Computed properties of Rb4Pd2AsP3 (Pm)

Rb4Pd2AsP3 was derived from Rb2PdP2 (Cmcm) by replacing 25% of the P by As in an ordered pattern.

Method
We optimised the atoms and lattice with plane-wave r2SCAN in our DFT code, keeping the symmetry. We then ran the hybrid HSE06 (VASP) on the result. For comparison we relaxed it with PBEsol (our DFT code) and the machine-learned potential MACE-MPA-0.

Computing times, on virtual CPUs of a shared AMD EPYC server
Method | k-points | One run
r2SCAN (our DFT code) | 5×5×5 | 1.9 min on 1 CPU
PBEsol (our DFT code) | 5×5×5 | 77 s on 1 CPU
HSE06 (VASP) | 3×3×3 | not given
DSH (our DFT code) | 3×3×3 | 81 s on 2 CPUs
MACE-MPA-0 | n/a | under 1 s on 1 CPU
One run is the wall time to compute the 10-atom cell from scratch, at fixed geometry with those k-points, plus any analysis of its bands, orbitals and charges, which differs between methods. One run of DSH (our DFT code) leaves out the run for its permittivity.

The formation energy's elemental references include orthorhombic P.

Structure
data_Rb4Pd2AsP3
_symmetry_space_group_name_H-M 'Pm'
_symmetry_Int_Tables_number 6
_cell_length_a 6.65
_cell_length_b 6.079
_cell_length_c 7.982
_cell_angle_alpha 90
_cell_angle_beta 114.02
_cell_angle_gamma 90
loop_
_atom_site_label
_atom_site_fract_x
_atom_site_fract_y
_atom_site_fract_z
As1 0.7173 0 0.7765
P1 0.2656 0.5 0.2123
P2 0.939 0.5 0.2088
P3 0.0721 0 0.7971
Rb1 0.1997 0 0.4192
Rb2 0.7918 0.5 0.5763
Rb3 0.5798 0 0.1654
Rb4 0.42 0.5 0.8417
Pd1 0.0073 0.251 0.0014

Stability
At 0 K, r2SCAN finds no imaginary vibration at the zone centre.

Properties
Property | r2SCAN | HSE06 | PBEsol | MACE-MPA-0
Band gap (eV) | 1.21 | 1.73 | 0.91 | n/a
Formation energy (eV/atom) | −0.631 | n/a | −0.512 | −0.526
Volume per atom (Å³) | 29.47 | n/a | 28.48 | 30.38
Bulk modulus (GPa) | n/a | n/a | 23 | 25
Shear modulus (GPa) | n/a | n/a | 12 | 11
Debye temperature from elasticity (K) | n/a | n/a | 183 | 180

In r2SCAN the valence edge is mainly Pd d.